Relaxed structures: Au2Ag3

In Au2Ag3, every Ag atom was replaced by Mg or Cu. Each began in the structure of Au2Ag3, and the atoms and the lattice relaxed within its symmetry.

Au2Ag3 (R-3m), relaxed in r2SCAN (VASP):
{"group": "R-3m", "cell": {"a": 2.892, "c": 35.969}, "sites": [["Ag", "3a", 0, 0, 0], ["Ag", "6c", 0, 0, 0.1995], ["Au", "6c", 0, 0, 0.4]]}

Au2Ag3 (R-3m), relaxed in PBEsol (VASP):
{"group": "R-3m", "cell": {"a": 2.86, "c": 35.422}, "sites": [["Ag", "3a", 0, 0, 0], ["Ag", "6c", 0, 0, 0.1995], ["Au", "6c", 0, 0, 0.4]]}

Au2Mg3 (R-3m), unstable to distortion according to a learned potential, relaxed in PBEsol (VASP):
{"group": "R-3m", "cell": {"a": 3.193, "c": 32.885}, "sites": [["Au", "6c", 0, 0, 0.397], ["Mg", "3a", 0, 0, 0], ["Mg", "6c", 0, 0, 0.2069]]}

Au2Cu3 (R-3m), relaxed in r2SCAN (VASP):
{"group": "R-3m", "cell": {"a": 2.798, "c": 31.628}, "sites": [["Au", "6c", 0, 0, 0.4015], ["Cu", "3a", 0, 0, 0], ["Cu", "6c", 0, 0, 0.1963]]}

Au2Cu3 (R-3m), relaxed in PBEsol (VASP):
{"group": "R-3m", "cell": {"a": 2.765, "c": 31.648}, "sites": [["Au", "6c", 0, 0, 0.4014], ["Cu", "3a", 0, 0, 0], ["Cu", "6c", 0, 0, 0.1965]]}

Au2Cu3 (R-3m), held on the lattice of Au2Ag3, relaxed in r2SCAN (VASP):
{"group": "R-3m", "cell": {"a": 2.892, "c": 35.969}, "sites": [["Au", "6c", 0, 0, 0.3989], ["Cu", "3a", 0, 0, 0], ["Cu", "6c", 0, 0, 0.1947]]}

Au2Cu3 (R-3m), held on the lattice of Au2Ag3, relaxed in PBEsol (VASP):
{"group": "R-3m", "cell": {"a": 2.86, "c": 35.422}, "sites": [["Au", "6c", 0, 0, 0.4004], ["Cu", "3a", 0, 0, 0], ["Cu", "6c", 0, 0, 0.1959]]}
